Relaxed structures: Ba3Cd2As4

Biaxial strain was applied to Ba3Cd2As4 in the (100) plane. Positive strain is tensile. The atoms and the rest of the lattice relaxed, so that the only stress is the imposed one.

Ba3Cd2As4 (C2/m), -1% biaxial strain in the (100) plane, relaxed in PBE (GPAW):
{"group": "C2/m", "cell": {"a": 17.307, "b": 4.599, "c": 7.329, "beta": 111.7}, "sites": [["As", "4i", 0.0062, 0.5, 0.676], ["As", "4i", 0.2068, 0, 0.1935], ["Ba", "2a", 0, 0, 0], ["Ba", "4i", 0.1419, 0, 0.5787], ["Cd", "4i", 0.1695, 0.5, 0.9725]]}

Ba3Cd2As4 (C2/m), -0.5% biaxial strain in the (100) plane, relaxed in PBE (GPAW):
{"group": "C2/m", "cell": {"a": 17.282, "b": 4.622, "c": 7.366, "beta": 111.89}, "sites": [["As", "4i", 0.0057, 0.5, 0.6752], ["As", "4i", 0.2068, 0, 0.1923], ["Ba", "2a", 0, 0, 0], ["Ba", "4i", 0.1421, 0, 0.579], ["Cd", "4i", 0.1694, 0.5, 0.9716]]}

Ba3Cd2As4 (C2/m), +0.5% biaxial strain in the (100) plane, relaxed in PBE (GPAW):
{"group": "C2/m", "cell": {"a": 17.235, "b": 4.669, "c": 7.44, "beta": 112.28}, "sites": [["As", "4i", 0.0048, 0.5, 0.6736], ["As", "4i", 0.2068, 0, 0.1901], ["Ba", "2a", 0, 0, 0], ["Ba", "4i", 0.1425, 0, 0.5797], ["Cd", "4i", 0.169, 0.5, 0.9697]]}

Ba3Cd2As4 (C2/m), +1% biaxial strain in the (100) plane, relaxed in PBE (GPAW):
{"group": "C2/m", "cell": {"a": 17.214, "b": 4.692, "c": 7.477, "beta": 112.48}, "sites": [["As", "4i", 0.0044, 0.5, 0.6728], ["As", "4i", 0.2068, 0, 0.189], ["Ba", "2a", 0, 0, 0], ["Ba", "4i", 0.1428, 0, 0.5801], ["Cd", "4i", 0.1687, 0.5, 0.9688]]}

Ba3Cd2As4 (C2/m), +1% biaxial strain in the (100) plane, other dimensions held, relaxed in PBE (GPAW):
{"group": "C2/m", "cell": {"a": 17.282, "b": 4.692, "c": 7.477, "beta": 112.28}, "sites": [["As", "4i", 0.0049, 0.5, 0.6732], ["As", "4i", 0.2066, 0, 0.1889], ["Ba", "2a", 0, 0, 0], ["Ba", "4i", 0.1425, 0, 0.5799], ["Cd", "4i", 0.1691, 0.5, 0.9693]]}
